LaAg3In2 (P63/mmc)

The starting structure is a calculated one from the Alexandria database (agm003435463).

The geometry is from r2SCAN (500 eV cutoff) under symmetry constraints. Single-point runs followed with the hybrid HSE06. Values from PBEsol and the machine-learned potential PET-OMAD-S follow a separate relaxation.

Computing times, on virtual CPUs of a shared Intel Xeon server
Method | k-points | One run
r2SCAN | 7×7×2 | 1.7 min on 4 CPUs
PBEsol | 7×7×2 | 87 s on 2 CPUs
HSE06 | 7×7×2 | 1.7 min on 8 CPUs
PET-OMAD-S | n/a | under 1 s on 1 CPU
One run is the wall time to compute the 12-atom cell from scratch, at fixed geometry with those k-points, plus any analysis of its bands, orbitals and charges, which differs between methods.

HSE06 tends to make a metal's bands too wide and its moments too large, so a GGA is often nearer to measurement. The density of states is a broadened average over interpolated bands, and can be 20% or more from the value at the Fermi level itself.

The crystal is hexagonal (P63/mmc). Its primitive cell in POSCAR format:
LaAg3In2
1.0
4.816 0 0
-2.408 4.1708 0
0 0 13.5393
Ag In La
6 4 2
Direct
0 0 0
0 0 0.5
0.3333 0.6667 0.1387
0.6667 0.3333 0.8613
0.6667 0.3333 0.6387
0.3333 0.6667 0.3613
0.3333 0.6667 0.5813
0.6667 0.3333 0.4187
0.6667 0.3333 0.0813
0.3333 0.6667 0.9187
0 0 0.25
0 0 0.75

Property | r2SCAN | HSE06 | PBEsol | PET-OMAD-S
Formation energy (eV/atom) | −0.287 | n/a | −0.270 | −0.266
Volume per atom (Å³) | 22.66 | n/a | 21.84 | 21.97
Bulk modulus (GPa) | n/a | n/a | 79 | 72
Density of states within 0.4 eV of E_F (states/eV per atom) | 0.36 | 0.31 | 0.39 | n/a
Highest phonon at Γ (cm⁻¹) | n/a | n/a | 137 | 139

It has no band gap in r2SCAN. It has none in HSE06 either.

At 0 K, PBEsol finds no imaginary vibration at the zone centre.